Relaxed structures: ScTaO4

In ScTaO4, every Sc atom was replaced by Al, Y or Lu. Each began in the structure of ScTaO4, and the atoms and the lattice relaxed within its symmetry.

ScTaO4 (I-4m2), relaxed in vdW-DF2 (SIESTA):
{"group": "I-4m2", "cell": {"a": 3.999, "c": 10.497}, "sites": [["O", "4e", 0, 0, 0.2183], ["O", "4f", 0, 0.5, 0.5583], ["Sc", "2a", 0, 0, 0], ["Ta", "2d", 0, 0.5, 0.75]]}

AlTaO4 (I-4m2), relaxed in PBEsol (VASP):
{"group": "I-4m2", "cell": {"a": 3.81, "c": 9.491}, "sites": [["Al", "2a", 0, 0, 0], ["O", "4e", 0, 0, 0.2026], ["O", "4f", 0, 0.5, 0.5397], ["Ta", "2d", 0, 0.5, 0.75]]}

AlTaO4 (I-4m2), relaxed in vdW-DF2 (SIESTA):
{"group": "I-4m2", "cell": {"a": 3.885, "c": 9.77}, "sites": [["Al", "2a", 0, 0, 0], ["O", "4e", 0, 0, 0.2033], ["O", "4f", 0, 0.5, 0.5421], ["Ta", "2d", 0, 0.5, 0.75]]}

YTaO4 (I-4m2), relaxed in vdW-DF2 (SIESTA):
{"group": "I-4m2", "cell": {"a": 4.066, "c": 11.342}, "sites": [["O", "4e", 0, 0, 0.2254], ["O", "4f", 0, 0.5, 0.573], ["Ta", "2d", 0, 0.5, 0.75], ["Y", "2a", 0, 0, 0]]}

LuTaO4 (I-4m2), relaxed in PBEsol (VASP):
{"group": "I-4m2", "cell": {"a": 3.973, "c": 10.789}, "sites": [["Lu", "2a", 0, 0, 0], ["O", "4e", 0, 0, 0.2226], ["O", "4f", 0, 0.5, 0.5677], ["Ta", "2d", 0, 0.5, 0.75]]}

LuTaO4 (I-4m2), relaxed in vdW-DF2 (SIESTA):
{"group": "I-4m2", "cell": {"a": 4.049, "c": 11.162}, "sites": [["Lu", "2a", 0, 0, 0], ["O", "4e", 0, 0, 0.2232], ["O", "4f", 0, 0.5, 0.57], ["Ta", "2d", 0, 0.5, 0.75]]}

YTaO4 (I-4m2), held on the lattice of ScTaO4, relaxed in PBEsol (VASP):
{"group": "I-4m2", "cell": {"a": 3.925, "c": 10.219}, "sites": [["O", "4e", 0, 0, 0.2292], ["O", "4f", 0, 0.5, 0.5621], ["Ta", "2d", 0, 0.5, 0.75], ["Y", "2a", 0, 0, 0]]}

YTaO4 (I-4m2), held on the lattice of ScTaO4, relaxed in vdW-DF2 (SIESTA):
{"group": "I-4m2", "cell": {"a": 3.999, "c": 10.497}, "sites": [["O", "4e", 0, 0, 0.2297], ["O", "4f", 0, 0.5, 0.5639], ["Ta", "2d", 0, 0.5, 0.75], ["Y", "2a", 0, 0, 0]]}
